Relaxed structures: V2Ru3

In V2Ru3, every V atom was replaced by Ti, Mo or Ta. Each began in the structure of V2Ru3, and the atoms and the lattice relaxed within its symmetry.

Ti2Ru3 (I4/mmm), relaxed in PBEsol:
{"group": "I4/mmm", "cell": {"a": 3.029, "c": 15.335}, "sites": [["Ru", "2a", 0, 0, 0], ["Ru", "4e", 0, 0, 0.193], ["Ti", "4e", 0, 0, 0.3996]]}

Mo2Ru3 (I4/mmm), held on the lattice of V2Ru3, relaxed in r2SCAN:
{"group": "I4/mmm", "cell": {"a": 2.983, "c": 15.256}, "sites": [["Mo", "4e", 0, 0, 0.3948], ["Ru", "2a", 0, 0, 0], ["Ru", "4e", 0, 0, 0.1925]]}

Mo2Ru3 (I4/mmm), held on the lattice of V2Ru3, relaxed in PBEsol:
{"group": "I4/mmm", "cell": {"a": 2.965, "c": 15.18}, "sites": [["Mo", "4e", 0, 0, 0.3954], ["Ru", "2a", 0, 0, 0], ["Ru", "4e", 0, 0, 0.1934]]}
